Relaxed structures: TiFe2Sn

The amount of Co in TiFe2Sn was varied, by putting it in place of one Fe atom in cells of 32, 16 and 8 atoms. In each cell the atoms and the lattice relaxed.

Co substituting for Fe in TiFe2Sn (Fm-3m), 12.5% Co, spin-polarized, relaxed in PBEsol:
{"group": "P-43m", "cell": {"a": 5.966}, "sites": [["Co", "1a", 0, 0, 0], ["Fe", "1b", 0.5, 0.5, 0.5], ["Fe", "3c", 0, 0.5, 0.5], ["Fe", "3d", 0, 0, 0.5], ["Sn", "4e", 0.249, 0.249, 0.249], ["Ti", "4e", 0.2512, 0.2512, 0.7488]]}

Co substituting for Fe in TiFe2Sn (Fm-3m), 25% Co, spin-polarized, relaxed in PBEsol:
8
Lattice="0 -2.9881 -2.9881 0 -2.9881 2.9881 -5.9655 0 0" pbc="T T T"
Fe -4.474 -1.494 -1.494
Co -1.491 -1.494 -1.494
Ti -2.994 -2.988 0
Sn -0.013 -2.988 0
Ti -5.954 0 0
Sn -2.969 0 0
Fe -4.474 -1.494 1.494
Fe -1.491 -1.494 1.494
